Relaxed structures: TaSiC2

In TaSiC2, one Si atom in 9 (site 3 of 3) was replaced by Al, Ga or Sb. All runs used one cell of 36 atoms, in which the atoms and the lattice relaxed.

Al substituting for Si (site 3 of 3) in TaSiC2 (P3m1), 1 in 9, relaxed in LDA (VASP):
{"group": "P31m", "cell": {"a": 5.546, "c": 16.334}, "sites": [["Al", "1a", 0, 0, 0.1737], ["C", "1a", 0, 0, 0.0475], ["C", "1a", 0, 0, 0.721], ["C", "2b", "1/3", "2/3", 0.0564], ["C", "2b", "1/3", "2/3", 0.7209], ["C", "3c", 0, 0.333, 0.5399], ["C", "3c", 0, 0.3495, 0.2086], ["C", "3c", 0, 0.6662, 0.8717], ["C", "3c", 0, 0.6688, 0.36], ["Si", "1a", 0, 0, 0.8368], ["Si", "2b", "1/3", "2/3", 0.1752], ["Si", "2b", "1/3", "2/3", 0.8367], ["Si", "3c", 0, 0.3349, 0.3235], ["Ta", "3c", 0, 0.3333, 0.6658], ["Ta", "3c", 0, 0.6633, 0.0021], ["Ta", "3c", 0, 0.6667, 0.4889]]}

Ga substituting for Si (site 3 of 3) in TaSiC2 (P3m1), 1 in 9, relaxed in LDA (VASP):
{"group": "P31m", "cell": {"a": 5.547, "c": 16.341}, "sites": [["C", "1a", 0, 0, 0.2791], ["C", "1a", 0, 0, 0.9534], ["C", "2b", "1/3", "2/3", 0.2793], ["C", "2b", "1/3", "2/3", 0.9435], ["C", "3c", 0, 0.333, 0.4601], ["C", "3c", 0, 0.3515, 0.7911], ["C", "3c", 0, 0.666, 0.1285], ["C", "3c", 0, 0.6689, 0.6401], ["Ga", "1a", 0, 0, 0.825], ["Si", "1a", 0, 0, 0.1632], ["Si", "2b", "1/3", "2/3", 0.1635], ["Si", "2b", "1/3", "2/3", 0.8252], ["Si", "3c", 0, 0.3352, 0.6761], ["Ta", "3c", 0, 0.3332, 0.3343], ["Ta", "3c", 0, 0.6631, 0.9982], ["Ta", "3c", 0, 0.6667, 0.5109]]}

Sb substituting for Si (site 3 of 3) in TaSiC2 (P3m1), 1 in 9, relaxed in LDA (VASP):
{"group": "P31m", "cell": {"a": 5.551, "c": 16.491}, "sites": [["C", "1a", 0, 0, 0.2791], ["C", "1a", 0, 0, 0.9574], ["C", "2b", "1/3", "2/3", 0.2796], ["C", "2b", "1/3", "2/3", 0.9429], ["C", "3c", 0, 0.3334, 0.4587], ["C", "3c", 0, 0.3623, 0.7881], ["C", "3c", 0, 0.6654, 0.1303], ["C", "3c", 0, 0.6693, 0.64], ["Sb", "1a", 0, 0, 0.8306], ["Si", "1a", 0, 0, 0.1645], ["Si", "2b", "1/3", "2/3", 0.165], ["Si", "2b", "1/3", "2/3", 0.8291], ["Si", "3c", 0, 0.337, 0.6713], ["Ta", "3c", 0, 0.3331, 0.3342], ["Ta", "3c", 0, 0.6575, 0.001], ["Ta", "3c", 0, 0.667, 0.5087]]}
